Computed properties of Na4IrS4 (C2/m)

Na4IrS4 was built from Cs4IrO4 (C2/m) by replacing O by S, then replacing Cs by Na.

Structure relaxed by PBEsol in our DFT code. Also run on that structure: PBEsol+SOC (VASP). Relaxed separately: the hybrid HSE06 (our DFT code).

Computing times, on virtual CPUs of a shared AMD EPYC server
Method | k-points | One run
PBEsol (our DFT code) | 6×6×5 | 69 s on 1 CPU
PBEsol+SOC (VASP) | 6×6×5 | not given
r2SCAN (our DFT code) | 6×6×5 | 63 s on 1 CPU
TASK (VASP) | 6×6×5 | not given
HSE06 (our DFT code) | 6×6×5 | 78 s on 8 CPUs
One run is the wall time to compute the 9-atom cell from scratch, at fixed geometry with those k-points, plus any analysis of its bands, orbitals and charges, which differs between methods.

The formation energy's elemental references include the S8 molecule. HSE06 tends to make a metal's bands too wide and its moments too large, so a GGA is often nearer to measurement. Bulk Na4IrS4 was computed with parallel spins. At its relaxed geometry under PBEsol, the lower of two antiparallel starts ends about 55 meV per magnetic atom lower, so the moment, gap and stability given are not the ground state's.

Property | Method and value
Formation energy (eV/atom) | PBEsol gives −0.644, HSE06 gives −0.726
Spin moment per atom (μB) | PBEsol gives 0.31, HSE06 gives 0.33, PBEsol+SOC gives 0.24
Volume per atom (Å³) | PBEsol gives 21.57, HSE06 gives 22.37
Bulk modulus (GPa) | PBEsol gives 26

It has no band gap in PBEsol, and the states at the Fermi level are mainly S p and Ir d. It has none in HSE06 either. Local-orbital vdW-DF-cx in the program SIESTA disagrees on the spin moment per atom, giving 0.00 μB. The machine-learned potential MACE-MPA-0 has no result, as it relaxes the crystal to another structure.

At 0 K, PBEsol finds no imaginary vibration at the zone centre, though HSE06 finds it unstable in this magnetic order.

The crystal is monoclinic (C2/m). Its primitive cell in POSCAR format:
Na4IrS4
1.0
4.3994 -3.43 0.1507
4.3994 3.43 0.1507
-0.9044 0 6.4002
S Na Ir
4 4 1
Direct
0.8574 0.3226 0.2356
0.1426 0.6774 0.7644
0.6774 0.1426 0.7644
0.3226 0.8574 0.2356
0.1761 0.1761 0.6028
0.8239 0.8239 0.3972
0.3508 0.3508 0.1162
0.6492 0.6492 0.8838
0 0 0